Relaxed structures: ZrRh3B

The amount of Ti in ZrRh3B was varied, by putting it in place of one Zr atom in cells of 40 and 20 atoms. In each cell the atoms and the lattice relaxed.

ZrRh3B (Pm-3m), relaxed in N12 (VASP):
{"group": "Pm-3m", "cell": {"a": 4.108}, "sites": [["B", "1b", 0.5, 0.5, 0.5], ["Rh", "3c", 0, 0.5, 0.5], ["Zr", "1a", 0, 0, 0]]}

ZrRh3B (Pm-3m), relaxed in WC (GPAW):
{"group": "Pm-3m", "cell": {"a": 4.104}, "sites": [["B", "1b", 0.5, 0.5, 0.5], ["Rh", "3c", 0, 0.5, 0.5], ["Zr", "1a", 0, 0, 0]]}

ZrRh3B (Pm-3m), relaxed in r2SCAN+D3(BJ) (our DFT code):
{"group": "Pm-3m", "cell": {"a": 4.093}, "sites": [["B", "1b", 0.5, 0.5, 0.5], ["Rh", "3c", 0, 0.5, 0.5], ["Zr", "1a", 0, 0, 0]]}

Ti substituting for Zr in ZrRh3B (Pm-3m), 12.5% Ti, relaxed in r2SCAN (our DFT code):
{"group": "Pm-3m", "cell": {"a": 8.204}, "sites": [["B", "8g", 0.25, 0.25, 0.25], ["Rh", "12i", 0, 0.2465, 0.2465], ["Rh", "12j", 0.2495, 0.2495, 0.5], ["Ti", "1a", 0, 0, 0], ["Zr", "1b", 0.5, 0.5, 0.5], ["Zr", "3c", 0, 0.5, 0.5], ["Zr", "3d", 0, 0, 0.5]]}

Ti substituting for Zr in ZrRh3B (Pm-3m), 12.5% Ti, relaxed in PBEsol (our DFT code):
{"group": "Pm-3m", "cell": {"a": 8.163}, "sites": [["B", "8g", 0.25, 0.25, 0.25], ["Rh", "12i", 0, 0.2466, 0.2466], ["Rh", "12j", 0.2495, 0.2495, 0.5], ["Ti", "1a", 0, 0, 0], ["Zr", "1b", 0.5, 0.5, 0.5], ["Zr", "3c", 0, 0.5, 0.5], ["Zr", "3d", 0, 0, 0.5]]}

Ti substituting for Zr in ZrRh3B (Pm-3m), 12.5% Ti, relaxed in N12 (VASP):
{"group": "Pm-3m", "cell": {"a": 8.199}, "sites": [["B", "8g", 0.25, 0.25, 0.25], ["Rh", "12i", 0, 0.2468, 0.2468], ["Rh", "12j", 0.2496, 0.2496, 0.5], ["Ti", "1a", 0, 0, 0], ["Zr", "1b", 0.5, 0.5, 0.5], ["Zr", "3c", 0, 0.5, 0.5], ["Zr", "3d", 0, 0, 0.5]]}

Ti substituting for Zr in ZrRh3B (Pm-3m), 12.5% Ti, relaxed in r2SCAN+D3(BJ) (our DFT code):
{"group": "Pm-3m", "cell": {"a": 8.17}, "sites": [["B", "8g", 0.25, 0.25, 0.25], ["Rh", "12i", 0, 0.2465, 0.2465], ["Rh", "12j", 0.2495, 0.2495, 0.5], ["Ti", "1a", 0, 0, 0], ["Zr", "1b", 0.5, 0.5, 0.5], ["Zr", "3c", 0, 0.5, 0.5], ["Zr", "3d", 0, 0, 0.5]]}

Ti substituting for Zr in ZrRh3B (Pm-3m), 25% Ti, relaxed in r2SCAN (our DFT code):
{"group": "Im-3m", "cell": {"a": 8.187}, "sites": [["B", "8c", 0.25, 0.25, 0.25], ["Rh", "24h", 0, 0.247, 0.247], ["Ti", "2a", 0, 0, 0], ["Zr", "6b", 0, 0, 0.5]]}

Ti substituting for Zr in ZrRh3B (Pm-3m), 25% Ti, relaxed in PBEsol (our DFT code):
{"group": "Im-3m", "cell": {"a": 8.147}, "sites": [["B", "8c", 0.25, 0.25, 0.25], ["Rh", "24h", 0, 0.2471, 0.2471], ["Ti", "2a", 0, 0, 0], ["Zr", "6b", 0, 0, 0.5]]}

Ti substituting for Zr in ZrRh3B (Pm-3m), 25% Ti, relaxed in N12 (VASP):
{"group": "Im-3m", "cell": {"a": 8.183}, "sites": [["B", "8c", 0.25, 0.25, 0.25], ["Rh", "24h", 0, 0.2472, 0.2472], ["Ti", "2a", 0, 0, 0], ["Zr", "6b", 0, 0, 0.5]]}

Ti substituting for Zr in ZrRh3B (Pm-3m), 25% Ti, relaxed in WC (GPAW):
{"group": "Im-3m", "cell": {"a": 8.176}, "sites": [["B", "8c", 0.25, 0.25, 0.25], ["Rh", "24h", 0, 0.2471, 0.2471], ["Ti", "2a", 0, 0, 0], ["Zr", "6b", 0, 0, 0.5]]}

Ti substituting for Zr in ZrRh3B (Pm-3m), 25% Ti, relaxed in r2SCAN+D3(BJ) (our DFT code):
{"group": "Im-3m", "cell": {"a": 8.153}, "sites": [["B", "8c", 0.25, 0.25, 0.25], ["Rh", "24h", 0, 0.247, 0.247], ["Ti", "2a", 0, 0, 0], ["Zr", "6b", 0, 0, 0.5]]}
